Computed properties of C3BrN (P21/m)

The starting structure is a calculated one from the Materials Cloud three-dimensional crystals database, as copied in the data set Massive Atomic Diversity.

How was it computed?
Structure relaxed by HSE06+D3 in the program VASP. Relaxed separately: r2SCAN+D3(BJ) (VASP) and the machine-learned potential PET-MAD-S 1.6+D3(BJ).

Computing times, on virtual CPUs of a shared Intel Xeon server
Method | k-points | One run
HSE06+D3 (VASP) | 3×3×3 | not given
r2SCAN+D3(BJ) (VASP) | 5×4×4 | not given
r2SCAN (Quantum ESPRESSO) | 5×4×4 | 4.2 min on 6 CPUs
DD-r2SCANH (VASP) | 3×2×2 | not given
HSE06+BSE (VASP) | 6×5×5 | not given
PET-MAD-S 1.6+D3(BJ) | n/a | under 1 s on 1 CPU
One run is the wall time to compute the 10-atom cell from scratch, at fixed geometry with those k-points, plus any analysis of its bands, orbitals and charges, which differs between methods. One run of DD-r2SCANH (VASP) leaves out the run for its permittivity. Semilocal runs correct the energies, forces and stresses of HSE06+D3 (VASP) for a coarse k-mesh, and a single run's time leaves them out. The time of a method with +BSE in its name includes its semilocal bands and screening, but not the run whose gap it borrows.

The formation energy's elemental references include the Br2 molecule and diamond-cubic C. HSE06+D3 (VASP): In tests on layered crystals, this functional mostly had a layer's own lattice within 1%, but put the layers 2 to 3% too far apart. The HSE06+D3 k-mesh is coarse, which can put its gap about 0.05 eV off.

Where are the atoms?
The crystal is monoclinic (P21/m). Its primitive cell in POSCAR format:
C3BrN
1.0
5.2098 0 0.209
0 6.4529 0
0.2377 0 6.0938
C N Br
6 2 2
Direct
0.0381 0.25 0.2663
0.9619 0.75 0.7337
0.7235 0.25 0.9634
0.2765 0.75 0.0366
0.8911 0.25 0.1227
0.1089 0.75 0.8773
0.5801 0.25 0.8274
0.4199 0.75 0.1726
0.2499 0.25 0.478
0.7501 0.75 0.522

What does the calculation predict?
Method | Band gap (eV) | Formation energy (eV/atom) | Volume per atom (Å³) | Bulk modulus (GPa)
HSE06+D3 | 4.90 | n/a | 20.45 | n/a
r2SCAN+D3(BJ) | 3.73 | 0.671 | 18.45 | n/a
PET-MAD-S 1.6+D3(BJ) | n/a | 0.676 | 19.04 | 12

In HSE06+D3 the gap is indirect. The hybrid DD-r2SCANH in the program VASP disagrees on the band gap, giving 6.35 eV. Local-orbital PBEsol+D3 in the program SIESTA disagrees on the volume per atom, giving 16.99 Å³. TASK in the program GPAW has no result, as it didn't converge within the allowed steps. Excitons were added by the Bethe-Salpeter equation (HSE06+BSE, in VASP), on r2SCAN bands moved rigidly to the gap of HSE06+D3. In tests, such excitons' binding energies lay 10 to 90% above those of published calculations. The ions are held still. In a polar crystal their screening weakens the real binding, at times severalfold if it is well under 1 eV. HSE06's gap is often 1 to 3 eV too narrow in a wide-gap crystal, and about 1 eV in a thin film, which puts the excitons too low by as much, and an index up to 15% too high. In HSE06+BSE, the lowest direct exciton's binding energy is 2.67 eV and the lowest bright exciton's energy is 4.20 eV. The binding energy counts from the smallest direct gap, and that exciton is dark or weak.

What is known of its stability?
At 0 K, PET-MAD-S 1.6+D3(BJ) finds no imaginary vibration in a supercell of 80 atoms. In r2SCAN+D3(BJ) it is unstable against its elements.